Relaxed structures: Pd2ZnIn

One point defect at a time was put into Pd2ZnIn: Zn vacancy; Pd vacancy. The perfect cell has 32 atoms. Its lattice was held, and the atoms relaxed.

Pd2ZnIn (Fm-3m), relaxed in r2SCAN:
{"group": "Fm-3m", "cell": {"a": 6.317}, "sites": [["In", "4b", 0, 0, 0.5], ["Pd", "8c", 0.25, 0.25, 0.25], ["Zn", "4a", 0, 0, 0]]}

Pd2ZnIn (Fm-3m), relaxed in r2SCAN+SOC:
{"group": "Fm-3m", "cell": {"a": 6.316}, "sites": [["In", "4b", 0, 0, 0.5], ["Pd", "8c", 0.25, 0.25, 0.25], ["Zn", "4a", 0, 0, 0]]}

A neutral Zn vacancy in Pd2ZnIn (Fm-3m), 32-atom cell, relaxed in r2SCAN:
{"group": "Fm-3m", "cell": {"a": 12.634}, "sites": [["In", "8c", 0.25, 0.25, 0.25], ["In", "24e", 0, 0, 0.2445], ["Pd", "32f", 0.1236, 0.1236, 0.3764], ["Pd", "32f", 0.1276, 0.1276, 0.1276], ["Zn", "4b", 0, 0, 0.5], ["Zn", "24d", 0, 0.25, 0.25]]}

A neutral Zn vacancy in Pd2ZnIn (Fm-3m), 32-atom cell, relaxed in PBEsol:
{"group": "Fm-3m", "cell": {"a": 12.56}, "sites": [["In", "8c", 0.25, 0.25, 0.25], ["In", "24e", 0, 0, 0.2446], ["Pd", "32f", 0.1237, 0.1237, 0.3763], ["Pd", "32f", 0.1275, 0.1275, 0.1275], ["Zn", "4b", 0, 0, 0.5], ["Zn", "24d", 0, 0.25, 0.25]]}

A neutral Zn vacancy in Pd2ZnIn (Fm-3m), 32-atom cell, relaxed in r2SCAN+SOC:
{"group": "Fm-3m", "cell": {"a": 12.632}, "sites": [["In", "8c", 0.25, 0.25, 0.25], ["In", "24e", 0, 0, 0.2446], ["Pd", "32f", 0.1237, 0.1237, 0.3763], ["Pd", "32f", 0.1276, 0.1276, 0.1276], ["Zn", "4b", 0, 0, 0.5], ["Zn", "24d", 0, 0.25, 0.25]]}

A neutral Pd vacancy in Pd2ZnIn (Fm-3m), 32-atom cell, relaxed in r2SCAN:
{"group": "F-43m", "cell": {"a": 12.634}, "sites": [["In", "16e", 0.1175, 0.1175, 0.8825], ["In", "16e", 0.1263, 0.1263, 0.3737], ["Pd", "4b", 0, 0, 0.5], ["Pd", "4c", 0.25, 0.25, 0.25], ["Pd", "4d", 0.25, 0.25, 0.75], ["Pd", "24f", 0, 0, 0.2537], ["Pd", "24g", 0.0041, 0.25, 0.75], ["Zn", "16e", 0.1246, 0.1246, 0.1246], ["Zn", "16e", 0.126, 0.126, 0.626]]}

A neutral Pd vacancy in Pd2ZnIn (Fm-3m), 32-atom cell, relaxed in PBEsol:
{"group": "F-43m", "cell": {"a": 12.56}, "sites": [["In", "16e", 0.1169, 0.1169, 0.8831], ["In", "16e", 0.1265, 0.1265, 0.3735], ["Pd", "4b", 0, 0, 0.5], ["Pd", "4c", 0.25, 0.25, 0.25], ["Pd", "4d", 0.25, 0.25, 0.75], ["Pd", "24f", 0, 0, 0.2544], ["Pd", "24g", 0.0046, 0.25, 0.75], ["Zn", "16e", 0.1245, 0.1245, 0.1245], ["Zn", "16e", 0.1261, 0.1261, 0.6261]]}

A neutral Pd vacancy in Pd2ZnIn (Fm-3m), 32-atom cell, relaxed in r2SCAN+SOC:
{"group": "F-43m", "cell": {"a": 12.632}, "sites": [["In", "16e", 0.1176, 0.1176, 0.8824], ["In", "16e", 0.1262, 0.1262, 0.3738], ["Pd", "4b", 0, 0, 0.5], ["Pd", "4c", 0.25, 0.25, 0.25], ["Pd", "4d", 0.25, 0.25, 0.75], ["Pd", "24f", 0, 0, 0.2536], ["Pd", "24g", 0.004, 0.25, 0.75], ["Zn", "16e", 0.1245, 0.1245, 0.1245], ["Zn", "16e", 0.126, 0.126, 0.626]]}
